Relaxed structures: SiO2

In SiO2, every Si atom was replaced by Ti, Ge or Sn. Each began in the structure of SiO2, and the atoms and the lattice relaxed within its symmetry.

SiO2 (P6222), unstable to distortion according to a learned potential, relaxed in MS2 (VASP):
{"group": "P6_222", "cell": {"a": 5.062, "c": 5.542}, "sites": [["O", "6j", 0.2084, 0.4169, 0.5], ["Si", "3c", 0, 0.5, "2/3"]]}

TiO2 (P6222), relaxed in r2SCAN (VASP):
{"group": "P6_222", "cell": {"a": 5.72, "c": 6.286}, "sites": [["O", "6j", 0.2123, 0.4247, 0.5], ["Ti", "3c", 0, 0.5, "2/3"]]}

TiO2 (P6222), relaxed in MS2 (VASP):
{"group": "P6_222", "cell": {"a": 5.775, "c": 6.281}, "sites": [["O", "6j", 0.2125, 0.4251, 0.5], ["Ti", "3c", 0, 0.5, "2/3"]]}

GeO2 (P6222), unstable to distortion according to a learned potential, relaxed in r2SCAN (VASP):
{"group": "P6_222", "cell": {"a": 5.373, "c": 5.91}, "sites": [["Ge", "3c", 0, 0.5, "2/3"], ["O", "6j", 0.1994, 0.3989, 0.5]]}

GeO2 (P6222), unstable to distortion according to a learned potential, relaxed in MS2 (VASP):
{"group": "P6_222", "cell": {"a": 5.423, "c": 5.968}, "sites": [["Ge", "3c", 0, 0.5, "2/3"], ["O", "6j", 0.1957, 0.3915, 0.5]]}

GeO2 (P6222), unstable to distortion according to a learned potential, relaxed in PBEsol (SIESTA):
{"group": "P6_222", "cell": {"a": 5.357, "c": 5.969}, "sites": [["Ge", "3c", 0, 0.5, "2/3"], ["O", "6j", 0.1892, 0.3783, 0.5]]}

SnO2 (P6222), unstable to distortion according to a learned potential, relaxed in r2SCAN (VASP):
{"group": "P6_222", "cell": {"a": 5.999, "c": 6.6}, "sites": [["O", "6j", 0.201, 0.4021, 0.5], ["Sn", "3c", 0, 0.5, "2/3"]]}

SnO2 (P6222), unstable to distortion according to a learned potential, relaxed in MS2 (VASP):
{"group": "P6_222", "cell": {"a": 5.986, "c": 6.586}, "sites": [["O", "6j", 0.2, 0.4001, 0.5], ["Sn", "3c", 0, 0.5, "2/3"]]}

SnO2 (P6222), unstable to distortion according to a learned potential, relaxed in PBEsol (SIESTA):
{"group": "P6_222", "cell": {"a": 5.927, "c": 6.668}, "sites": [["O", "6j", 0.1859, 0.3718, 0.5], ["Sn", "3c", 0, 0.5, "2/3"]]}
